Tetragonal La4AsTe3 from first principles

The starting structure is a calculated one from the Alexandria database (agm002199054).

How was it computed?
Structure relaxed by r2SCAN in our DFT code. Also run on that structure: TASK (VASP). Relaxed separately: PBEsol (our DFT code) and the machine-learned potential PET-MAD-S 1.6.

Computing times, on virtual CPUs of a shared Intel Xeon server
Method | k-points | One run
r2SCAN (our DFT code) | 7×7×7 | 2.6 min on 1 CPU
PBEsol (our DFT code) | 7×7×7 | 71 s on 1 CPU
TASK (VASP) | 7×7×7 | not given
r2SCAN+rVV10+SOC (our DFT code) | 7×7×7 | 3.1 min on 2 CPUs
HSE06 (our DFT code) | 7×7×7 | 2.3 min on 12 CPUs
PET-MAD-S 1.6 | n/a | under 1 s on 1 CPU
One run is the wall time to compute the 8-atom cell from scratch, at fixed geometry with those k-points, plus any analysis of its bands, orbitals and charges, which differs between methods.

TASK is a meta-GGA for band gaps, whose exchange depends strongly on the kinetic energy density, with LDA correlation. The density of states is a broadened average over interpolated bands, and can be 20% or more from the value at the Fermi level itself.

Where are the atoms?
Tetragonal, I4/mmm (No. 139), with a = 6.425 Å, c = 12.851 Å
As 2a (0, 0, 0)
Te 2b (0, 0, 1/2), 4d (0, 1/2, 1/4)
La 4c (0, 1/2, 0), 4e (0, 0, 0.2347)

What does the calculation predict?
Formation energy (eV/atom): r2SCAN gives −1.851, PBEsol gives −1.598, PET-MAD-S 1.6 gives −1.860
Bulk modulus (GPa): PBEsol gives 64, PET-MAD-S 1.6 gives 59
Density of states within 0.4 eV of E_F (states/eV per atom): r2SCAN gives 0.57, PBEsol gives 0.58, TASK gives 0.52
Shear modulus (GPa): PBEsol gives 31, PET-MAD-S 1.6 gives 26

r2SCAN in the program GPAW has no result, as it didn't converge within the allowed steps.

What is known of its stability?
At 0 K, PBEsol finds no imaginary vibration at the zone centre.